Relaxed structures: Pb2ZrNbO6

Biaxial strain was applied to Pb2ZrNbO6 in the (001) plane. Positive strain is tensile. The atoms and the rest of the lattice relaxed, so that the only stress is the imposed one.

Pb2ZrNbO6 (P4/mmm), -1% biaxial strain in the (001) plane, relaxed in r2SCAN (VASP):
{"group": "P4/mmm", "cell": {"a": 5.755, "c": 4.142}, "sites": [["Nb", "1c", 0.5, 0.5, 0], ["O", "1b", 0, 0, 0.5], ["O", "1d", 0.5, 0.5, 0.5], ["O", "4j", 0.2556, 0.2556, 0], ["Pb", "2e", 0, 0.5, 0.5], ["Zr", "1a", 0, 0, 0]]}

Pb2ZrNbO6 (P4/mmm), -1% biaxial strain in the (001) plane, relaxed in PBEsol (Quantum ESPRESSO):
{"group": "P4/mmm", "cell": {"a": 5.728, "c": 4.12}, "sites": [["Nb", "1c", 0.5, 0.5, 0], ["O", "1b", 0, 0, 0.5], ["O", "1d", 0.5, 0.5, 0.5], ["O", "4j", 0.2556, 0.2556, 0], ["Pb", "2e", 0, 0.5, 0.5], ["Zr", "1a", 0, 0, 0]]}

Pb2ZrNbO6 (P4/mmm), +1% biaxial strain in the (001) plane, relaxed in r2SCAN (VASP):
{"group": "P4/mmm", "cell": {"a": 5.872, "c": 4.088}, "sites": [["Nb", "1c", 0.5, 0.5, 0], ["O", "1b", 0, 0, 0.5], ["O", "1d", 0.5, 0.5, 0.5], ["O", "4j", 0.256, 0.256, 0], ["Pb", "2e", 0, 0.5, 0.5], ["Zr", "1a", 0, 0, 0]]}

Pb2ZrNbO6 (P4/mmm), +1% biaxial strain in the (001) plane, relaxed in PBEsol (Quantum ESPRESSO):
{"group": "P4/mmm", "cell": {"a": 5.844, "c": 4.068}, "sites": [["Nb", "1c", 0.5, 0.5, 0], ["O", "1b", 0, 0, 0.5], ["O", "1d", 0.5, 0.5, 0.5], ["O", "4j", 0.2561, 0.2561, 0], ["Pb", "2e", 0, 0.5, 0.5], ["Zr", "1a", 0, 0, 0]]}

Pb2ZrNbO6 (P4/mmm), +2% biaxial strain in the (001) plane, relaxed in r2SCAN (VASP):
{"group": "P4/mmm", "cell": {"a": 5.93, "c": 4.063}, "sites": [["Nb", "1c", 0.5, 0.5, 0], ["O", "1b", 0, 0, 0.5], ["O", "1d", 0.5, 0.5, 0.5], ["O", "4j", 0.2562, 0.2562, 0], ["Pb", "2e", 0, 0.5, 0.5], ["Zr", "1a", 0, 0, 0]]}

Pb2ZrNbO6 (P4/mmm), +2% biaxial strain in the (001) plane, relaxed in PBEsol (Quantum ESPRESSO):
{"group": "P4/mmm", "cell": {"a": 5.901, "c": 4.044}, "sites": [["Nb", "1c", 0.5, 0.5, 0], ["O", "1b", 0, 0, 0.5], ["O", "1d", 0.5, 0.5, 0.5], ["O", "4j", 0.2564, 0.2564, 0], ["Pb", "2e", 0, 0.5, 0.5], ["Zr", "1a", 0, 0, 0]]}

Pb2ZrNbO6 (P4/mmm), +2% biaxial strain in the (001) plane, other dimensions held, relaxed in r2SCAN (VASP):
{"group": "P4/mmm", "cell": {"a": 5.93, "c": 4.114}, "sites": [["Nb", "1c", 0.5, 0.5, 0], ["O", "1b", 0, 0, 0.5], ["O", "1d", 0.5, 0.5, 0.5], ["O", "4j", 0.2563, 0.2563, 0], ["Pb", "2e", 0, 0.5, 0.5], ["Zr", "1a", 0, 0, 0]]}

Pb2ZrNbO6 (P4/mmm), +2% biaxial strain in the (001) plane, other dimensions held, relaxed in PBEsol (Quantum ESPRESSO):
{"group": "P4/mmm", "cell": {"a": 5.901, "c": 4.093}, "sites": [["Nb", "1c", 0.5, 0.5, 0], ["O", "1b", 0, 0, 0.5], ["O", "1d", 0.5, 0.5, 0.5], ["O", "4j", 0.2564, 0.2564, 0], ["Pb", "2e", 0, 0.5, 0.5], ["Zr", "1a", 0, 0, 0]]}
